Computed properties of Ca2AgAu3In2 (P-4m2)

Ca2AgAu3In2 was built from CaAg2In (Fm-3m) by replacing 75% of the Ag by Au in an ordered pattern.

Method
The DFT code relaxed the cell in r2SCAN, with the DFT code's soft PAW datasets, plane waves to 500 eV, Gaussian smearing of 0.1 eV. A copy was also relaxed with the hybrid HSE06, PBEsol and the machine-learned potential MACE-MPA-0.

Computing times, on virtual CPUs of a shared AMD EPYC server
Method | k-points | One run
r2SCAN | 8×8×6 | 1.8 min on 1 CPU
PBEsol | 8×8×6 | 65 s on 1 CPU
HSE06 | 7×7×5 | 49 s on 8 CPUs
MACE-MPA-0 | n/a | under 1 s on 1 CPU
One run is the wall time to compute the 8-atom cell from scratch, at fixed geometry with those k-points, plus any analysis of its bands, orbitals and charges, which differs between methods.

HSE06 tends to make a metal's bands too wide and its moments too large, so a GGA is often nearer to measurement. The density of states is a broadened average over interpolated bands, and can be 20% or more from the value at the Fermi level itself.

Structure
The crystal is tetragonal, P-4m2 (No. 115), with a = 4.936 Å, c = 6.994 Å. Its sites are Ca 2g (0, 1/2, 0.256); Au 1b (1/2, 1/2, 0), 1d (0, 0, 1/2), 1c (1/2, 1/2, 1/2); Ag 1a (0, 0, 0); In 2g (1/2, 0, 0.248).

Properties
Method | Formation energy (eV/atom) | Volume per atom (Å³) | Density of states within 0.4 eV of E_F (states/eV per atom)
r2SCAN | −0.565 | 21.30 | 0.36
HSE06 | −0.518 | 21.62 | 0.33
PBEsol | −0.527 | 20.64 | 0.38
MACE-MPA-0 | −0.536 | 21.95 | n/a

It has no band gap in r2SCAN. It has none in HSE06 either.

Stability
At 0 K, r2SCAN finds a vibration that is very soft or unstable. Its r2SCAN energy of mixing from CaAg2In and CaAu2In in the Fm-3m structure is −5 meV/atom.